Relaxed structures: InGa4As3Sb2

In InGa4As3Sb2, every As atom was replaced by N or P. Each began in the structure of InGa4As3Sb2, and the atoms and the lattice relaxed within its symmetry.

InGa4P3Sb2 (Cm), held on the lattice of InGa4As3Sb2, relaxed in PBEsol (VASP):
{"group": "Cm", "cell": {"a": 13.876, "b": 4.195, "c": 10.261, "beta": 119.4}, "sites": [["Ga", "2a", 0.0008, 0, 0.0316], ["Ga", "2a", 0.1028, 0.5, 0.399], ["Ga", "2a", 0.1849, 0, 0.7762], ["Ga", "2a", 0.3131, 0.5, 0.2127], ["In", "2a", 0.3988, 0, 0.5821], ["P", "2a", 0.0061, 0, 0.2693], ["P", "2a", 0.1027, 0.5, 0.6359], ["P", "2a", 0.2912, 0.5, 0.4326], ["Sb", "2a", 0.2003, 0, 0.0498], ["Sb", "2a", 0.3993, 0, 0.8609]]}
